Relaxed structures: IrRh

In IrRh, one Ir atom in 16 was replaced by Co or Cu. All runs used one cell of 32 atoms, in which the atoms and the lattice relaxed.

Co substituting for Ir in IrRh (R-3m), 1 in 16, spin-polarized, relaxed in r2SCAN:
{"group": "R-3m", "cell": {"a": 10.79, "c": 13.211}, "sites": [["Co", "3a", 0, 0, 0], ["Ir", "9e", 0, 0.5, 0], ["Ir", "18f", 0, 0.2493, 0], ["Ir", "18h", 0.0833, 0.1667, 0.6667], ["Rh", "3b", 0, 0, 0.5], ["Rh", "9d", 0, 0.5, 0.5], ["Rh", "18g", 0, 0.2502, 0.5], ["Rh", "18h", 0.083, 0.166, 0.1659]]}

Co substituting for Ir in IrRh (R-3m), 1 in 16, spin-polarized, relaxed in PBEsol:
{"group": "R-3m", "cell": {"a": 10.737, "c": 13.143}, "sites": [["Co", "3b", 0, 0, 0.5], ["Ir", "9d", 0, 0.5, 0.5], ["Ir", "18g", 0, 0.2486, 0.5], ["Ir", "18h", 0.0834, 0.1667, 0.1667], ["Rh", "3a", 0, 0, 0], ["Rh", "9e", 0, 0.5, 0], ["Rh", "18f", 0, 0.2502, 0], ["Rh", "18h", 0.083, 0.166, 0.6658]]}

Cu substituting for Ir in IrRh (R-3m), 1 in 16, relaxed in r2SCAN:
{"group": "R-3m", "cell": {"a": 10.795, "c": 13.213}, "sites": [["Cu", "3a", 0, 0, 0], ["Ir", "9e", 0, 0.5, 0], ["Ir", "18f", 0, 0.2509, 0], ["Ir", "18h", 0.0833, 0.1666, 0.6668], ["Rh", "3b", 0, 0, 0.5], ["Rh", "9d", 0, 0.5, 0.5], ["Rh", "18g", 0, 0.2499, 0.5], ["Rh", "18h", 0.0837, 0.1675, 0.1668]]}
